Relaxed structures: MgHg2ZnS4

In MgHg2ZnS4, one Hg atom in 8 (site 2 of 2) was replaced by Li or Cu. All runs used one cell of 32 atoms, in which the atoms and the lattice relaxed.

MgHg2ZnS4 (P3m1), relaxed in r2SCAN+D3(BJ):
{"group": "P3m1", "cell": {"a": 4.017, "c": 13.248}, "sites": [["Hg", "1a", 0, 0, 0.51], ["Hg", "1b", "1/3", "2/3", 0.2433], ["Mg", "1b", "1/3", "2/3", 0.7582], ["S", "1a", 0, 0, 0.1682], ["S", "1a", 0, 0, 0.7011], ["S", "1b", "1/3", "2/3", 0.4337], ["S", "1b", "1/3", "2/3", 0.9425], ["Zn", "1a", 0, 0, 0.993]]}

Li substituting for Hg (site 2 of 2) in MgHg2ZnS4 (P3m1), 1 in 8, spin-polarized, relaxed in r2SCAN:
{"group": "P3m1", "cell": {"a": 7.99, "c": 13.297}, "sites": [["Hg", "1c", "2/3", "1/3", 0.246], ["Hg", "3d", 0.0114, 0.5057, 0.5065], ["Hg", "3d", 0.1663, 0.3326, 0.2515], ["Li", "1a", 0, 0, 0.515], ["Mg", "1c", "2/3", "1/3", 0.7551], ["Mg", "3d", 0.1633, 0.3267, 0.7553], ["S", "1a", 0, 0, 0.1679], ["S", "1a", 0, 0, 0.694], ["S", "1c", "2/3", "1/3", 0.4338], ["S", "1c", "2/3", "1/3", 0.9415], ["S", "3d", 0.0012, 0.5006, 0.6985], ["S", "3d", 0.0022, 0.5011, 0.1689], ["S", "3d", 0.1566, 0.3132, 0.4372], ["S", "3d", 0.1668, 0.3335, 0.9415], ["Zn", "1a", 0, 0, 0.992], ["Zn", "3d", 0.0009, 0.5005, 0.9921]]}

Li substituting for Hg (site 2 of 2) in MgHg2ZnS4 (P3m1), 1 in 8, spin-polarized, relaxed in PBEsol:
{"group": "P3m1", "cell": {"a": 7.945, "c": 13.194}, "sites": [["Hg", "1c", "2/3", "1/3", 0.2463], ["Hg", "3d", 0.0114, 0.5057, 0.5052], ["Hg", "3d", 0.1663, 0.3326, 0.2507], ["Li", "1a", 0, 0, 0.5144], ["Mg", "1c", "2/3", "1/3", 0.7547], ["Mg", "3d", 0.1634, 0.3268, 0.7555], ["S", "1a", 0, 0, 0.1688], ["S", "1a", 0, 0, 0.6931], ["S", "1c", "2/3", "1/3", 0.4343], ["S", "1c", "2/3", "1/3", 0.9426], ["S", "3d", 0.0015, 0.5007, 0.6972], ["S", "3d", 0.0018, 0.5009, 0.17], ["S", "3d", 0.1566, 0.3132, 0.4369], ["S", "3d", 0.1668, 0.3336, 0.9429], ["Zn", "1a", 0, 0, 0.9923], ["Zn", "3d", 0.0006, 0.5003, 0.9927]]}

Li substituting for Hg (site 2 of 2) in MgHg2ZnS4 (P3m1), 1 in 8, spin-polarized, relaxed in r2SCAN+D3(BJ):
{"group": "P3m1", "cell": {"a": 7.94, "c": 13.238}, "sites": [["Hg", "1c", "2/3", "1/3", 0.246], ["Hg", "3d", 0.0116, 0.5058, 0.5068], ["Hg", "3d", 0.1662, 0.3325, 0.252], ["Li", "1a", 0, 0, 0.5154], ["Mg", "1c", "2/3", "1/3", 0.7553], ["Mg", "3d", 0.1632, 0.3265, 0.7553], ["S", "1a", 0, 0, 0.1674], ["S", "1a", 0, 0, 0.6932], ["S", "1c", "2/3", "1/3", 0.4337], ["S", "1c", "2/3", "1/3", 0.9415], ["S", "3d", 0.0012, 0.5006, 0.6986], ["S", "3d", 0.0025, 0.5013, 0.1686], ["S", "3d", 0.1558, 0.3115, 0.4375], ["S", "3d", 0.1667, 0.3334, 0.9413], ["Zn", "1a", 0, 0, 0.9917], ["Zn", "3d", 0.001, 0.5005, 0.9918]]}

Cu substituting for Hg (site 2 of 2) in MgHg2ZnS4 (P3m1), 1 in 8, spin-polarized, relaxed in r2SCAN:
{"group": "P3m1", "cell": {"a": 7.992, "c": 13.226}, "sites": [["Cu", "1a", 0, 0, 0.5076], ["Hg", "1c", "2/3", "1/3", 0.2333], ["Hg", "3d", 0.0009, 0.5005, 0.5069], ["Hg", "3d", 0.1641, 0.3281, 0.2542], ["Mg", "1c", "2/3", "1/3", 0.7584], ["Mg", "3d", 0.1631, 0.3262, 0.7535], ["S", "1a", 0, 0, 0.1685], ["S", "1a", 0, 0, 0.6849], ["S", "1c", "2/3", "1/3", 0.4279], ["S", "1c", "2/3", "1/3", 0.9445], ["S", "3d", 0.0088, 0.5044, 0.1705], ["S", "3d", 0.1525, 0.305, 0.443], ["S", "3d", 0.1662, 0.3323, 0.9402], ["S", "3d", 0.5001, 0.0002, 0.6995], ["Zn", "1a", 0, 0, 0.9924], ["Zn", "3d", 0.0028, 0.5014, 0.9932]]}

Cu substituting for Hg (site 2 of 2) in MgHg2ZnS4 (P3m1), 1 in 8, spin-polarized, relaxed in PBEsol:
{"group": "P3m1", "cell": {"a": 7.943, "c": 13.117}, "sites": [["Cu", "1a", 0, 0, 0.5068], ["Hg", "1c", "2/3", "1/3", 0.2356], ["Hg", "3d", 0.0029, 0.5014, 0.5057], ["Hg", "3d", 0.1643, 0.3286, 0.2538], ["Mg", "1c", "2/3", "1/3", 0.7579], ["Mg", "3d", 0.1628, 0.3256, 0.7534], ["S", "1a", 0, 0, 0.1695], ["S", "1a", 0, 0, 0.6826], ["S", "1c", "2/3", "1/3", 0.429], ["S", "1c", "2/3", "1/3", 0.9455], ["S", "3d", 0.0001, 0.5, 0.6982], ["S", "3d", 0.0079, 0.5039, 0.1715], ["S", "3d", 0.1522, 0.3044, 0.4426], ["S", "3d", 0.1662, 0.3324, 0.9414], ["Zn", "1a", 0, 0, 0.9927], ["Zn", "3d", 0.0025, 0.5012, 0.9935]]}

Cu substituting for Hg (site 2 of 2) in MgHg2ZnS4 (P3m1), 1 in 8, spin-polarized, relaxed in r2SCAN+D3(BJ):
{"group": "P3m1", "cell": {"a": 7.944, "c": 13.168}, "sites": [["Cu", "1a", 0, 0, 0.5083], ["Hg", "1c", "2/3", "1/3", 0.233], ["Hg", "3d", 0.001, 0.5005, 0.5071], ["Hg", "3d", 0.164, 0.328, 0.2548], ["Mg", "1c", "2/3", "1/3", 0.7586], ["Mg", "3d", 0.163, 0.3261, 0.7536], ["S", "1a", 0, 0, 0.168], ["S", "1a", 0, 0, 0.6848], ["S", "1c", "2/3", "1/3", 0.4273], ["S", "1c", "2/3", "1/3", 0.9445], ["S", "3d", 0.0094, 0.5047, 0.1701], ["S", "3d", 0.1524, 0.3048, 0.4431], ["S", "3d", 0.1662, 0.3323, 0.94], ["S", "3d", 0.5001, 0.0003, 0.6995], ["Zn", "1a", 0, 0, 0.992], ["Zn", "3d", 0.0029, 0.5015, 0.9929]]}
